Crystal record: NbW2Mo2 (Fmm2)

The starting structure is that of W (Im-3m), with 1/5 of the W replaced by Nb and 2/5 of the W replaced by Mo in one ordered arrangement.

Method
The geometry is from PBEsol (Quantum ESPRESSO, 50 Ry cutoff) under symmetry constraints. Values from the machine-learned potential PET-OMat-S follow a separate relaxation.

Computing times, on virtual CPUs of a shared server
Method | k-points | One run
PBEsol (Quantum ESPRESSO) | 13×13×13 | 2.2 min on 16 CPUs
PET-OMat-S | n/a | under 1 s on 1 CPU
One run is the wall time to compute the 5-atom cell from scratch, at fixed geometry with those k-points, plus any analysis of its bands, orbitals and charges, which differs between methods.

The density of states is a broadened average over interpolated bands, and can be 20% or more from the value at the Fermi level itself.

Structure
Orthorhombic, Fmm2 (No. 42), with a = 3.159 Å, b = 4.472 Å, c = 22.388 Å
Nb 4a (0, 0, 0.4003)
Mo 4a (0, 0, 0.0025), 4a (0, 0, 0.1991)
W 4a (0, 0, 0.7975), 4a (0, 0, 0.6005)

Properties
Method | Formation energy (eV/atom) | Volume per atom (Å³) | Bulk modulus (GPa) | Density of states at E_F (states/eV per atom)
PBEsol | −0.047 | 15.82 | n/a | 0.48
PET-OMat-S | −0.036 | 16.39 | 252 | n/a

It has no band gap in PBEsol, and the states at the Fermi level are mainly Mo d and W d.

Stability
At 0 K, PET-OMat-S finds no imaginary vibration in a supercell of 80 atoms.